Relaxed structures: Pd12CuSn3

In Pd12CuSn3, one Sn atom in 6 (site 1 of 2) was replaced by Ga, Ge or Bi. All runs used one cell of 32 atoms, in which the atoms and the lattice relaxed.

Pd12CuSn3 (P4/mmm), relaxed in HSE06:
{"group": "P4/mmm", "cell": {"a": 3.998, "c": 15.6}, "sites": [["Cu", "1c", 0.5, 0.5, 0], ["Pd", "1a", 0, 0, 0], ["Pd", "1b", 0, 0, 0.5], ["Pd", "2g", 0, 0, 0.246], ["Pd", "4i", 0, 0.5, 0.1194], ["Pd", "4i", 0, 0.5, 0.3721], ["Sn", "1d", 0.5, 0.5, 0.5], ["Sn", "2h", 0.5, 0.5, 0.2413]]}

Ga substituting for Sn (site 1 of 2) in Pd12CuSn3 (P4/mmm), 1 in 6, relaxed in r2SCAN:
{"group": "I4/mmm", "cell": {"a": 5.629, "c": 31.105}, "sites": [["Cu", "4e", 0, 0, 0.2501], ["Ga", "2b", 0, 0, 0.5], ["Pd", "4c", 0, 0.5, 0], ["Pd", "4d", 0, 0.5, 0.25], ["Pd", "8g", 0, 0.5, 0.1267], ["Pd", "16m", 0.2473, 0.2473, 0.4373], ["Pd", "16m", 0.2496, 0.2496, 0.1908], ["Sn", "2a", 0, 0, 0], ["Sn", "4e", 0, 0, 0.1272], ["Sn", "4e", 0, 0, 0.3717]]}

Ga substituting for Sn (site 1 of 2) in Pd12CuSn3 (P4/mmm), 1 in 6, relaxed in PBEsol:
{"group": "I4/mmm", "cell": {"a": 5.579, "c": 30.997}, "sites": [["Cu", "4e", 0, 0, 0.2501], ["Ga", "2b", 0, 0, 0.5], ["Pd", "4c", 0, 0.5, 0], ["Pd", "4d", 0, 0.5, 0.25], ["Pd", "8g", 0, 0.5, 0.1266], ["Pd", "16m", 0.2473, 0.2473, 0.4373], ["Pd", "16m", 0.2496, 0.2496, 0.1909], ["Sn", "2a", 0, 0, 0], ["Sn", "4e", 0, 0, 0.1272], ["Sn", "4e", 0, 0, 0.3717]]}

Ga substituting for Sn (site 1 of 2) in Pd12CuSn3 (P4/mmm), 1 in 6, relaxed in HSE06:
{"group": "I4/mmm", "cell": {"a": 5.65, "c": 30.921}, "sites": [["Cu", "4e", 0, 0, 0.2501], ["Ga", "2b", 0, 0, 0.5], ["Pd", "4c", 0, 0.5, 0], ["Pd", "4d", 0, 0.5, 0.25], ["Pd", "8g", 0, 0.5, 0.1265], ["Pd", "16m", 0.2476, 0.2476, 0.4373], ["Pd", "16m", 0.2496, 0.2496, 0.19], ["Sn", "2a", 0, 0, 0], ["Sn", "4e", 0, 0, 0.1274], ["Sn", "4e", 0, 0, 0.3717]]}

Ge substituting for Sn (site 1 of 2) in Pd12CuSn3 (P4/mmm), 1 in 6, relaxed in r2SCAN:
32
Lattice="-3.9309 3.9294 0 -3.9309 -3.9294 0 0 3.9294 16.0708" pbc="T T T"
Cu -1.979 -1.96 0.008
Pd -3.944 0.005 0.011
Pd -0.013 0.005 0.011
Cu -1.979 1.97 0.015
Pd -3.945 -1.96 1.904
Pd -5.91 0.011 1.906
Pd -1.979 -0.002 1.906
Pd -3.943 1.97 1.904
Sn -5.91 1.97 3.837
Sn -1.979 1.97 3.806
Pd -3.944 0.005 4.02
Pd -3.944 3.934 4.02
Pd -5.91 -0.369 5.974
Pd -1.979 0.378 5.974
Pd -3.527 -1.96 6.083
Pd -4.362 1.97 6.083
Pd -3.944 0.005 8.046
Ge -5.91 1.97 8.046
Sn -1.979 1.97 8.047
Pd -3.944 3.934 8.046
Pd -5.91 3.517 10.009
Pd -1.979 4.352 10.009
Pd -3.571 1.97 10.119
Pd -4.317 5.899 10.119
Pd -3.944 0.005 12.074
Pd -3.944 3.934 12.074
Sn -5.91 1.97 12.256
Sn -1.979 1.97 12.288
Pd -3.951 1.97 14.187
Pd -5.91 3.935 14.189
Pd -1.979 3.934 14.189
Pd -3.938 5.899 14.187

Ge substituting for Sn (site 1 of 2) in Pd12CuSn3 (P4/mmm), 1 in 6, relaxed in PBEsol:
32
Lattice="-3.9061 3.9066 0 -3.9061 -3.9066 0 0 3.9066 15.8926" pbc="T T T"
Cu -1.966 -1.948 0.009
Pd -3.919 0.005 0.011
Pd -0.013 0.005 0.011
Cu -1.966 1.958 0.012
Pd -3.923 -1.948 1.879
Pd -5.872 0.011 1.88
Pd -1.966 -0.002 1.88
Pd -3.916 1.958 1.879
Sn -5.872 1.958 3.809
Sn -1.966 1.958 3.79
Pd -3.919 0.005 3.969
Pd -3.919 3.911 3.969
Pd -5.872 -0.314 5.919
Pd -1.966 0.324 5.919
Pd -3.555 -1.948 6.012
Pd -4.283 1.958 6.012
Pd -3.919 0.005 7.957
Ge -5.872 1.958 7.962
Sn -1.966 1.958 7.96
Pd -3.919 3.911 7.957
Pd -5.872 3.557 9.904
Pd -1.966 4.266 9.904
Pd -3.61 1.958 9.995
Pd -4.229 5.865 9.995
Pd -3.919 0.005 11.947
Pd -3.919 3.911 11.947
Sn -5.872 1.958 12.104
Sn -1.966 1.958 12.121
Pd -3.926 1.958 14.033
Pd -5.872 3.915 14.035
Pd -1.966 3.908 14.035
Pd -3.913 5.865 14.033

Ge substituting for Sn (site 1 of 2) in Pd12CuSn3 (P4/mmm), 1 in 6, relaxed in HSE06:
32
Lattice="-3.9237 3.9237 0 -3.9237 -3.9237 0 0 3.9237 16.1465" pbc="T T T"
Cu -1.975 -1.957 0.007
Pd -3.937 0.005 0.011
Pd -0.013 0.005 0.011
Cu -1.975 1.967 0.016
Pd -3.937 -1.957 1.948
Pd -5.899 0.011 1.949
Pd -1.975 -0.002 1.949
Pd -3.937 1.967 1.948
Sn -1.975 1.967 3.82
Sn -5.899 1.967 3.853
Pd -3.937 0.005 4.061
Pd -3.937 3.929 4.061
Pd -5.899 -0.394 6.009
Pd -1.975 0.404 6.009
Pd -3.494 -1.957 6.122
Pd -4.38 1.967 6.122
Pd -3.937 0.005 8.084
Ge -5.899 1.967 8.085
Sn -1.975 1.967 8.084
Pd -3.937 3.929 8.084
Pd -5.899 3.484 10.046
Pd -1.975 4.373 10.046
Pd -3.536 1.967 10.159
Pd -4.338 5.89 10.159
Pd -3.937 0.005 12.108
Pd -3.937 3.929 12.108
Sn -5.899 1.967 12.315
Sn -1.975 1.967 12.352
Pd -3.944 1.967 14.22
Pd -5.899 3.928 14.222
Pd -1.975 3.929 14.222
Pd -3.93 5.89 14.22

Bi substituting for Sn (site 1 of 2) in Pd12CuSn3 (P4/mmm), 1 in 6, relaxed in r2SCAN:
{"group": "I4/mmm", "cell": {"a": 5.662, "c": 31.375}, "sites": [["Bi", "2b", 0, 0, 0.5], ["Cu", "4e", 0, 0, 0.2498], ["Pd", "4c", 0, 0.5, 0], ["Pd", "4d", 0, 0.5, 0.25], ["Pd", "8g", 0, 0.5, 0.1278], ["Pd", "16m", 0.2469, 0.2469, 0.0653], ["Pd", "16m", 0.2493, 0.2493, 0.3084], ["Sn", "2a", 0, 0, 0], ["Sn", "4e", 0, 0, 0.1314], ["Sn", "4e", 0, 0, 0.37]]}

Bi substituting for Sn (site 1 of 2) in Pd12CuSn3 (P4/mmm), 1 in 6, relaxed in PBEsol:
{"group": "I4/mmm", "cell": {"a": 5.613, "c": 31.225}, "sites": [["Bi", "2b", 0, 0, 0.5], ["Cu", "4e", 0, 0, 0.2498], ["Pd", "4c", 0, 0.5, 0], ["Pd", "4d", 0, 0.5, 0.25], ["Pd", "8g", 0, 0.5, 0.1277], ["Pd", "16m", 0.2471, 0.2471, 0.0652], ["Pd", "16m", 0.2493, 0.2493, 0.3083], ["Sn", "2a", 0, 0, 0], ["Sn", "4e", 0, 0, 0.1312], ["Sn", "4e", 0, 0, 0.3701]]}

Bi substituting for Sn (site 1 of 2) in Pd12CuSn3 (P4/mmm), 1 in 6, relaxed in HSE06:
{"group": "I4/mmm", "cell": {"a": 5.661, "c": 31.395}, "sites": [["Bi", "2b", 0, 0, 0.5], ["Cu", "4e", 0, 0, 0.2498], ["Pd", "4c", 0, 0.5, 0], ["Pd", "4d", 0, 0.5, 0.25], ["Pd", "8g", 0, 0.5, 0.1272], ["Pd", "16m", 0.2473, 0.2473, 0.0649], ["Pd", "16m", 0.2494, 0.2494, 0.3095], ["Sn", "2a", 0, 0, 0], ["Sn", "4e", 0, 0, 0.1311], ["Sn", "4e", 0, 0, 0.37]]}
